Relaxed structures: InGaPAs

Films of InGaPAs with (010) faces were cut to different thicknesses. Each has the bulk's composition, and bare surfaces. Indices refer to the conventional cell of the ordered crystal (Pm). The in-plane lattice was held at the bulk's, and all atoms relaxed.

InGaPAs (Pm), relaxed in PBEsol (VASP):
{"group": "Pm", "cell": {"a": 5.75, "b": 4.068, "c": 8.175, "beta": 90.15}, "sites": [["As", "1a", 0.7713, 0, 0.7412], ["As", "1b", 0.2321, 0.5, 0.4829], ["Ga", "1a", 0.9894, 0, 0.4849], ["Ga", "1b", 0.5058, 0.5, 0.252], ["In", "1a", 0.0084, 0, 0.0157], ["In", "1b", 0.4917, 0.5, 0.7479], ["P", "1a", 0.7312, 0, 0.2594], ["P", "1b", 0.2703, 0.5, 0.0161]]}

The (010) surface of InGaPAs (Pm), 6.1 Å film, relaxed in PBEsol (VASP):
12
Lattice="8.1753 -0.0001 0 -0.0152 5.7496 0 0 0 17.0682" pbc="T T F"
As 6.025 4.358 6.127
P 2.129 4.215 6.4
In 0.045 5.59 6.827
Ga 4.02 5.479 6.901
As 3.979 1.558 8.534
P 0.098 1.744 8.534
Ga 2.036 3.149 8.534
In 6.115 3.139 8.534
Ga 4.02 5.479 10.167
In 0.045 5.59 10.241
P 2.129 4.215 10.669
As 6.025 4.358 10.942

The (010) surface of InGaPAs (Pm), 10.2 Å film, relaxed in PBEsol (VASP):
20
Lattice="8.1753 -0.0001 0 -0.0152 5.7496 0 0 0 21.1365" pbc="T T F"
As 6.015 4.35 6.094
P 2.137 4.146 6.446
In 0.051 5.482 6.916
Ga 4.014 5.4 6.977
In 6.105 2.99 8.382
P 0.111 1.681 8.507
Ga 2.051 3.038 8.535
As 3.967 1.472 8.569
Ga 4.002 0.03 10.568
In 0.087 0.18 10.568
P 2.097 4.323 10.568
As 6.056 4.47 10.568
As 3.967 1.472 12.568
P 0.111 1.681 12.629
Ga 2.051 3.038 12.602
In 6.105 2.99 12.754
Ga 4.014 5.4 14.16
In 0.051 5.482 14.221
P 2.137 4.146 14.69
As 6.015 4.35 15.042

The (010) surface of InGaPAs (Pm), 14.2 Å film, relaxed in PBEsol (VASP):
28
Lattice="8.1753 -0.0001 0 -0.0152 5.7496 0 0 0 25.2047" pbc="T T F"
As 6.01 4.337 6.071
P 2.136 4.117 6.467
In 0.047 5.457 6.918
Ga 4.015 5.373 6.99
In 6.102 2.958 8.344
P 0.105 1.647 8.519
Ga 2.049 2.994 8.544
As 3.968 1.439 8.592
As 6.052 4.464 10.511
Ga 3.989 0.002 10.602
In 0.105 0.129 10.578
P 2.105 4.286 10.581
As 3.952 1.419 12.602
P 0.135 1.637 12.602
In 6.116 2.906 12.602
Ga 2.058 3.002 12.602
Ga 3.989 0.002 14.603
In 0.105 0.129 14.626
P 2.105 4.286 14.623
As 6.052 4.464 14.694
As 3.968 1.439 16.612
P 0.105 1.647 16.686
Ga 2.049 2.994 16.66
In 6.102 2.958 16.86
Ga 4.015 5.373 18.215
In 0.047 5.457 18.287
P 2.136 4.117 18.738
As 6.01 4.337 19.134

The (010) surface of InGaPAs (Pm), 18.3 Å film, relaxed in PBEsol (VASP):
36
Lattice="8.1753 -0.0001 0 -0.0152 5.7496 0 0 0 29.273" pbc="T T F"
As 6.008 4.329 6.062
P 2.136 4.101 6.475
In 0.046 5.442 6.919
Ga 4.014 5.359 6.996
In 6.1 2.94 8.329
P 0.104 1.632 8.519
As 3.967 1.422 8.603
Ga 2.049 2.978 8.553
As 6.052 4.451 10.489
In 0.105 0.116 10.582
P 2.103 4.269 10.593
Ga 3.973 5.734 10.615
As 3.952 1.397 12.621
P 0.131 1.614 12.612
In 6.113 2.889 12.57
Ga 2.056 2.972 12.609
In 0.125 0.096 14.636
P 2.113 4.261 14.636
As 6.049 4.476 14.636
Ga 3.958 5.741 14.636
As 3.952 1.397 16.652
P 0.131 1.614 16.661
In 6.113 2.889 16.703
Ga 2.056 2.972 16.664
In 0.105 0.116 18.691
P 2.103 4.269 18.679
Ga 3.973 5.734 18.658
As 6.052 4.451 18.784
As 3.967 1.422 20.67
Ga 2.049 2.978 20.72
P 0.104 1.632 20.754
In 6.1 2.94 20.944
Ga 4.014 5.359 22.277
In 0.046 5.442 22.354
P 2.136 4.101 22.798
As 6.008 4.329 23.211
